Relaxed structures: TiCoSb

Films of TiCoSb with (110) faces were cut to different thicknesses. Each has the bulk's composition, and bare surfaces. Indices refer to the conventional cell of the ordered crystal (F-43m). The in-plane lattice was held at the bulk's, and all atoms relaxed.

The (110) surface of TiCoSb (F-43m), 6.2 Å film, relaxed in r2SCAN (VASP):
9
Lattice="5.8543 0 0 0 4.1396 0 0 0 17.1646" pbc="T T F"
Sb 0.089 2.07 6.33
Ti 2.988 2.07 6.646
Co 4.375 0 6.682
Sb 2.79 0 8.582
Ti 5.702 0 8.582
Co 1.485 2.07 8.582
Co 4.375 0 10.483
Ti 2.988 2.07 10.518
Sb 0.089 2.07 10.834

The (110) surface of TiCoSb (F-43m), 6.2 Å film, relaxed in PBE (VASP):
9
Lattice="5.8897 0 0 0 4.1646 0 0 0 17.1646" pbc="T T F"
Sb 0.093 2.082 6.31
Ti 3.01 2.082 6.639
Co 4.399 0 6.663
Sb 2.806 0 8.582
Ti 5.738 0 8.582
Co 1.485 2.082 8.582
Co 4.399 0 10.501
Ti 3.01 2.082 10.525
Sb 0.093 2.082 10.855

The (110) surface of TiCoSb (F-43m), 8.3 Å film, relaxed in r2SCAN (VASP):
12
Lattice="5.8543 0 0 0 4.1396 0 0 0 19.2469" pbc="T T F"
Sb 0.098 2.07 6.299
Co 4.393 0 6.715
Ti 2.988 2.07 6.691
Ti 5.776 0 8.492
Co 1.457 2.07 8.543
Sb 2.851 0 8.675
Sb 5.779 2.07 10.572
Co 4.384 0 10.704
Ti 2.848 2.07 10.755
Co 1.466 2.07 12.532
Ti 0.061 0 12.556
Sb 3.025 0 12.948

The (110) surface of TiCoSb (F-43m), 8.3 Å film, relaxed in PBE (VASP):
12
Lattice="5.8897 0 0 0 4.1646 0 0 0 19.2469" pbc="T T F"
Sb 0.098 2.082 6.278
Co 4.416 0 6.691
Ti 3.005 2.082 6.677
Ti 5.814 0 8.485
Co 1.465 2.082 8.532
Sb 2.871 0 8.671
Sb 5.816 2.082 10.576
Co 4.41 0 10.715
Ti 2.869 2.082 10.762
Ti 0.06 0 12.57
Co 1.471 2.082 12.556
Sb 3.043 0 12.969

The (110) surface of TiCoSb (F-43m), 10.4 Å film, relaxed in r2SCAN (VASP):
15
Lattice="5.8543 0 0 0 4.1396 0 0 0 21.3292" pbc="T T F"
Sb 0.113 2.07 6.322
Co 4.408 0 6.708
Ti 3.001 2.07 6.683
Ti 5.767 0 8.528
Sb 2.849 0 8.64
Co 1.47 2.07 8.573
Co 4.34 0 10.665
Ti 2.91 2.07 10.665
Sb 5.831 2.07 10.665
Sb 2.849 0 12.689
Ti 5.767 0 12.801
Co 1.47 2.07 12.756
Co 4.408 0 14.622
Ti 3.001 2.07 14.646
Sb 0.113 2.07 15.007

The (110) surface of TiCoSb (F-43m), 10.4 Å film, relaxed in PBE (VASP):
15
Lattice="5.8897 0 0 0 4.1646 0 0 0 21.3292" pbc="T T F"
Sb 0.116 2.082 6.293
Co 4.431 0 6.676
Ti 3.021 2.082 6.663
Ti 5.804 0 8.515
Sb 2.866 0 8.629
Co 1.477 2.082 8.557
Co 4.367 0 10.665
Ti 2.928 2.082 10.665
Sb 5.868 2.082 10.665
Sb 2.866 0 12.7
Ti 5.804 0 12.814
Co 1.477 2.082 12.772
Co 4.431 0 14.653
Ti 3.021 2.082 14.667
Sb 0.116 2.082 15.037

The (110) surface of TiCoSb (F-43m), 12.5 Å film, relaxed in r2SCAN (VASP):
18
Lattice="5.8543 0 0 0 4.1396 0 0 0 23.4116" pbc="T T F"
Sb 0.12 2.07 6.321
Co 4.414 0 6.718
Ti 3.009 2.07 6.693
Ti 5.778 0 8.523
Co 1.476 2.07 8.571
Sb 2.859 0 8.661
Sb 5.825 2.07 10.634
Co 4.351 0 10.694
Ti 2.903 2.07 10.698
Ti 5.83 0 12.713
Co 1.424 2.07 12.717
Sb 2.898 0 12.777
Co 4.403 0 14.84
Sb 5.786 2.07 14.75
Ti 2.851 2.07 14.889
Ti 0.082 0 16.718
Co 1.487 2.07 16.694
Sb 3.047 0 17.09

The (110) surface of TiCoSb (F-43m), 12.5 Å film, relaxed in PBE (VASP):
18
Lattice="5.8897 0 0 0 4.1646 0 0 0 23.4116" pbc="T T F"
Sb 0.122 2.082 6.287
Co 4.437 0 6.681
Ti 3.028 2.082 6.668
Ti 5.815 0 8.504
Co 1.482 2.082 8.549
Sb 2.877 0 8.645
Sb 5.861 2.082 10.628
Co 4.378 0 10.69
Ti 2.921 2.082 10.692
Ti 5.865 0 12.719
Co 1.433 2.082 12.722
Sb 2.916 0 12.784
Sb 5.822 2.082 14.767
Co 4.427 0 14.862
Ti 2.87 2.082 14.907
Ti 0.083 0 16.744
Co 1.492 2.082 16.73
Sb 3.067 0 17.125
